Relaxed structures: Sr2TiNbO6

Biaxial strain was applied to Sr2TiNbO6 in the (001) plane. Positive strain is tensile. The atoms and the rest of the lattice relaxed, so that the only stress is the imposed one.

Sr2TiNbO6 (P4/mmm), -1% biaxial strain in the (001) plane, relaxed in PBE (Quantum ESPRESSO):
{"group": "P4/mmm", "cell": {"a": 3.964, "c": 8.059}, "sites": [["Nb", "1d", 0.5, 0.5, 0.5], ["O", "2e", 0, 0.5, 0.5], ["O", "2f", 0, 0.5, 0], ["O", "2h", 0.5, 0.5, 0.2487], ["Sr", "2g", 0, 0, 0.2334], ["Ti", "1c", 0.5, 0.5, 0]]}

Sr2TiNbO6 (P4/mmm), -2% biaxial strain in the (001) plane, relaxed in PBE (Quantum ESPRESSO):
{"group": "P4/mmm", "cell": {"a": 3.924, "c": 8.106}, "sites": [["Nb", "1d", 0.5, 0.5, 0.5], ["O", "2e", 0, 0.5, 0.5], ["O", "2f", 0, 0.5, 0], ["O", "2h", 0.5, 0.5, 0.2488], ["Sr", "2g", 0, 0, 0.2335], ["Ti", "1c", 0.5, 0.5, 0]]}

Sr2TiNbO6 (P4/mmm), -3% biaxial strain in the (001) plane, relaxed in PBE (Quantum ESPRESSO):
{"group": "P4/mmm", "cell": {"a": 3.884, "c": 8.158}, "sites": [["Nb", "1d", 0.5, 0.5, 0.5], ["O", "2e", 0, 0.5, 0.5], ["O", "2f", 0, 0.5, 0], ["O", "2h", 0.5, 0.5, 0.2489], ["Sr", "2g", 0, 0, 0.2335], ["Ti", "1c", 0.5, 0.5, 0]]}

Sr2TiNbO6 (P4/mmm), -3% biaxial strain in the (001) plane, other dimensions held, relaxed in PBE (Quantum ESPRESSO):
{"group": "P4/mmm", "cell": {"a": 3.884, "c": 8.013}, "sites": [["Nb", "1d", 0.5, 0.5, 0.5], ["O", "2e", 0, 0.5, 0.5], ["O", "2f", 0, 0.5, 0], ["O", "2h", 0.5, 0.5, 0.2482], ["Sr", "2g", 0, 0, 0.2342], ["Ti", "1c", 0.5, 0.5, 0]]}
